LuVGe4 (F222)

LuVGe4 was modelled from ScVGe4 (F222; itself made from TiSi2 by substitution) by replacing Sc by Lu.

Method
Structure relaxed by PBEsol in the program VASP. Relaxed separately: the machine-learned potential SevenNet-0.

Computing times, on virtual CPUs of a shared server
Method | k-points | One run
PBEsol (VASP) | 10×10×10 | not given
rSCAN (GPAW) | 10×10×10 | 16 min on 8 CPUs
SevenNet-0 | n/a | under 1 s on 1 CPU
One run is the wall time to compute the 6-atom cell from scratch, at fixed geometry with those k-points, plus any analysis of its bands, orbitals and charges, which differs between methods.

The density of states is a broadened average over interpolated bands, and can be 20% or more from the value at the Fermi level itself.

Structure
The crystal is orthorhombic (F222). Its primitive cell in extended XYZ format, in Å:
6
Lattice="0 4.359 4.4917 2.551 0 4.4917 2.551 4.359 0" pbc="T T T"
Lu 2.551 4.359 4.492
V 3.826 6.538 6.738
Ge 2.551 7.301 4.492
Ge 2.551 1.417 4.492
Ge 1.275 0.762 2.246
Ge 1.275 3.597 2.246

Properties
Formation energy (eV/atom): PBEsol gives −0.294, SevenNet-0 gives −0.277
Volume per atom (Å³): PBEsol gives 16.65, SevenNet-0 gives 17.31
Bulk modulus (GPa): SevenNet-0 gives 89
Density of states at E_F (states/eV per atom): PBEsol gives 0.45

It has no band gap in PBEsol.

Stability
At 0 K, SevenNet-0 finds a vibration that is very soft or unstable.